Relaxed structures: Pb2CdSnSe4

In Pb2CdSnSe4, every Se atom was replaced by S or Te. Each began in the structure of Pb2CdSnSe4, and the atoms and the lattice relaxed within its symmetry.

Pb2CdSnSe4 (R-3m), relaxed in LDA (CP2K):
{"group": "R-3m", "cell": {"a": 4.165, "c": 40.528}, "sites": [["Cd", "3a", 0, 0, 0], ["Pb", "6c", 0, 0, 0.2522], ["Se", "6c", 0, 0, 0.125], ["Se", "6c", 0, 0, 0.3702], ["Sn", "3b", 0, 0, 0.5]]}

Pb2CdSnTe4 (R-3m), relaxed in LDA (CP2K):
{"group": "R-3m", "cell": {"a": 4.412, "c": 42.996}, "sites": [["Cd", "3a", 0, 0, 0], ["Pb", "6c", 0, 0, 0.2518], ["Sn", "3b", 0, 0, 0.5], ["Te", "6c", 0, 0, 0.1251], ["Te", "6c", 0, 0, 0.371]]}

Pb2CdSnS4 (R-3m), held on the lattice of Pb2CdSnSe4, relaxed in LDA (CP2K):
{"group": "R-3m", "cell": {"a": 4.164, "c": 40.529}, "sites": [["Cd", "3a", 0, 0, 0], ["Pb", "6c", 0, 0, 0.2525], ["S", "6c", 0, 0, 0.1248], ["S", "6c", 0, 0, 0.3698], ["Sn", "3b", 0, 0, 0.5]]}
